Relaxed structures: LaPd2Pt2Ag

In LaPd2Pt2Ag, a fraction x of the Pt atoms was replaced by Au. Every composition used one cell of 12 atoms with 4 of these sites, and the atoms and the lattice relaxed.

LaPd2Pt2Ag (Imm2), relaxed in r2SCAN (our DFT code):
{"group": "Imm2", "cell": {"a": 5.373, "b": 5.389, "c": 7.653}, "sites": [["Ag", "2b", 0, 0.5, 0.7481], ["La", "2a", 0, 0, 0.9986], ["Pd", "4d", 0, 0.2483, 0.3763], ["Pt", "4c", 0.2489, 0, 0.6253]]}

LaPd2Pt2Ag (Imm2), relaxed in BEEF-vdW (VASP):
{"group": "Imm2", "cell": {"a": 5.445, "b": 5.473, "c": 7.765}, "sites": [["Ag", "2b", 0, 0.5, 0.7485], ["La", "2a", 0, 0, 0.9989], ["Pd", "4d", 0, 0.2485, 0.376], ["Pt", "4c", 0.2492, 0, 0.6253]]}

LaPd2Pt2Ag (Imm2), relaxed in r2SCAN+SOC (our DFT code):
{"group": "Imm2", "cell": {"a": 5.366, "b": 5.391, "c": 7.649}, "sites": [["Ag", "2b", 0, 0.5, 0.7483], ["La", "2a", 0, 0, 0.9987], ["Pd", "4d", 0, 0.2483, 0.3762], ["Pt", "4c", 0.2488, 0, 0.6253]]}

La2Pd4Pt3AuAg2 (Pm), relaxed in PBEsol (our DFT code):
{"group": "Pm", "cell": {"a": 5.361, "b": 5.353, "c": 7.59, "beta": 90.11}, "sites": [["Ag", "1a", 0.4979, 0, 0.7544], ["Ag", "1b", 0.0046, 0.5, 0.2488], ["Au", "1a", 0.7529, 0, 0.3744], ["La", "1a", 0.0007, 0, 0.9973], ["La", "1b", 0.4958, 0.5, 0.5039], ["Pd", "2c", 0.0031, 0.249, 0.6257], ["Pd", "2c", 0.4969, 0.2518, 0.1221], ["Pt", "1a", 0.2506, 0, 0.3757], ["Pt", "1b", 0.25, 0.5, 0.8757], ["Pt", "1b", 0.7473, 0.5, 0.8743]]}

La2Pd4Pt3AuAg2 (Pm), relaxed in HSE06 (our DFT code):
{"group": "Pm", "cell": {"a": 5.391, "b": 5.427, "c": 7.676, "beta": 90.08}, "sites": [["Ag", "1a", 0.5013, 0, 0.247], ["Ag", "1b", 0.9963, 0.5, 0.753], ["Au", "1a", 0.2465, 0, 0.6257], ["La", "1a", 0.998, 0, 0.0034], ["La", "1b", 0.5062, 0.5, 0.4955], ["Pd", "2c", 0.5023, 0.252, 0.8773], ["Pd", "2c", 0.9977, 0.2493, 0.3739], ["Pt", "1a", 0.7485, 0, 0.6237], ["Pt", "1b", 0.2529, 0.5, 0.1254], ["Pt", "1b", 0.7503, 0.5, 0.1238]]}

LaPd2PtAuAg (Cm), relaxed in r2SCAN (our DFT code):
{"group": "Cm", "cell": {"a": 9.387, "b": 5.439, "c": 5.436, "beta": 125.07}, "sites": [["Ag", "2a", 0.2521, 0.5, 0.2521], ["Au", "2a", 0.3755, 0, 0.6232], ["La", "2a", 0.4997, 0.5, 0.0036], ["Pd", "4b", 0.1239, 0.2512, 0.6231], ["Pt", "2a", 0.3749, 0, 0.125]]}

LaPd2PtAuAg (Cm), relaxed in PBEsol (our DFT code):
{"group": "Cm", "cell": {"a": 9.299, "b": 5.381, "c": 5.386, "beta": 125.18}, "sites": [["Ag", "2a", 0.2478, 0, 0.7494], ["Au", "2a", 0.1246, 0.5, 0.3763], ["La", "2a", 0.0003, 0, 0.997], ["Pd", "4b", 0.3761, 0.2488, 0.3765], ["Pt", "2a", 0.1251, 0.5, 0.8744]]}

LaPd2PtAuAg (Cm), relaxed in BEEF-vdW (VASP):
{"group": "Cm", "cell": {"a": 9.536, "b": 5.524, "c": 5.523, "beta": 125.08}, "sites": [["Ag", "2a", 0.2521, 0.5, 0.2518], ["Au", "2a", 0.3753, 0, 0.6237], ["La", "2a", 0.5, 0.5, 0.003], ["Pd", "4b", 0.124, 0.251, 0.6234], ["Pt", "2a", 0.3746, 0, 0.1247]]}

LaPd2PtAuAg (Cm), relaxed in r2SCAN+SOC (our DFT code):
{"group": "Cm", "cell": {"a": 9.379, "b": 5.438, "c": 5.423, "beta": 125.03}, "sites": [["Ag", "2a", 0.2518, 0.5, 0.2513], ["Au", "2a", 0.3754, 0, 0.6231], ["La", "2a", 0.4999, 0.5, 0.0034], ["Pd", "4b", 0.1239, 0.2513, 0.6233], ["Pt", "2a", 0.3751, 0, 0.1255]]}

LaPd2PtAuAg (Cm), relaxed in HSE06 (our DFT code):
{"group": "Cm", "cell": {"a": 9.394, "b": 5.449, "c": 5.437, "beta": 125.03}, "sites": [["Ag", "2a", 0.2516, 0.5, 0.251], ["Au", "2a", 0.3757, 0, 0.6236], ["La", "2a", 0.4998, 0.5, 0.0042], ["Pd", "4b", 0.1241, 0.251, 0.6233], ["Pt", "2a", 0.3747, 0, 0.1246]]}

La2Pd4PtAu3Ag2 (Pm), relaxed in PBEsol (our DFT code):
{"group": "Pm", "cell": {"a": 5.405, "b": 5.421, "c": 7.608, "beta": 90.14}, "sites": [["Ag", "1a", 0.498, 0, 0.2449], ["Ag", "1b", 0.0019, 0.5, 0.7517], ["Au", "1a", 0.2486, 0, 0.624], ["Au", "1a", 0.7507, 0, 0.6248], ["Au", "1b", 0.7495, 0.5, 0.1231], ["La", "1a", 0.0064, 0, 0.0063], ["La", "1b", 0.4974, 0.5, 0.4963], ["Pd", "2c", 0.0016, 0.2496, 0.3749], ["Pd", "2c", 0.4964, 0.2517, 0.8767], ["Pt", "1b", 0.2516, 0.5, 0.1255]]}

La2Pd4PtAu3Ag2 (Pm), relaxed in HSE06 (our DFT code):
{"group": "Pm", "cell": {"a": 5.449, "b": 5.507, "c": 7.702, "beta": 90.45}, "sites": [["Ag", "1a", 0.502, 0, 0.2459], ["Ag", "1b", 0.0025, 0.5, 0.7538], ["Au", "1a", 0.2479, 0, 0.6236], ["Au", "1a", 0.7499, 0, 0.6246], ["Au", "1b", 0.7492, 0.5, 0.1225], ["La", "1a", 0.0097, 0, 0.0079], ["La", "1b", 0.4957, 0.5, 0.4948], ["Pd", "2c", 0.4961, 0.2517, 0.8758], ["Pd", "2c", 0.9999, 0.2498, 0.3748], ["Pt", "1b", 0.2511, 0.5, 0.1256]]}

LaPd2Au2Ag (Imm2), relaxed in r2SCAN (our DFT code):
{"group": "Imm2", "cell": {"a": 5.455, "b": 5.541, "c": 7.701}, "sites": [["Ag", "2b", 0, 0.5, 0.751], ["Au", "4c", 0.2489, 0, 0.623], ["La", "2a", 0, 0, 0.0034], ["Pd", "4d", 0, 0.2492, 0.3748]]}

LaPd2Au2Ag (Imm2), relaxed in PBEsol (our DFT code):
{"group": "Imm2", "cell": {"a": 5.404, "b": 5.471, "c": 7.625}, "sites": [["Ag", "2b", 0, 0.5, 0.75], ["Au", "4c", 0.2489, 0, 0.6233], ["La", "2a", 0, 0, 0.0032], ["Pd", "4d", 0, 0.2492, 0.3751]]}

LaPd2Au2Ag (Imm2), relaxed in BEEF-vdW (VASP):
{"group": "Imm2", "cell": {"a": 5.551, "b": 5.634, "c": 7.825}, "sites": [["Ag", "2b", 0, 0.5, 0.7503], ["Au", "4c", 0.2492, 0, 0.6234], ["La", "2a", 0, 0, 0.0027], ["Pd", "4d", 0, 0.2494, 0.3751]]}

LaPd2Au2Ag (Imm2), relaxed in r2SCAN+SOC (our DFT code):
{"group": "Imm2", "cell": {"a": 5.436, "b": 5.537, "c": 7.7}, "sites": [["Ag", "2b", 0, 0.5, 0.7517], ["Au", "4c", 0.2489, 0, 0.6229], ["La", "2a", 0, 0, 0.0029], ["Pd", "4d", 0, 0.249, 0.3748]]}

LaPd2Au2Ag (Imm2), relaxed in HSE06 (our DFT code):
{"group": "Imm2", "cell": {"a": 5.454, "b": 5.562, "c": 7.711}, "sites": [["Ag", "2b", 0, 0.5, 0.7516], ["Au", "4c", 0.249, 0, 0.6228], ["La", "2a", 0, 0, 0.0036], ["Pd", "4d", 0, 0.2493, 0.3746]]}
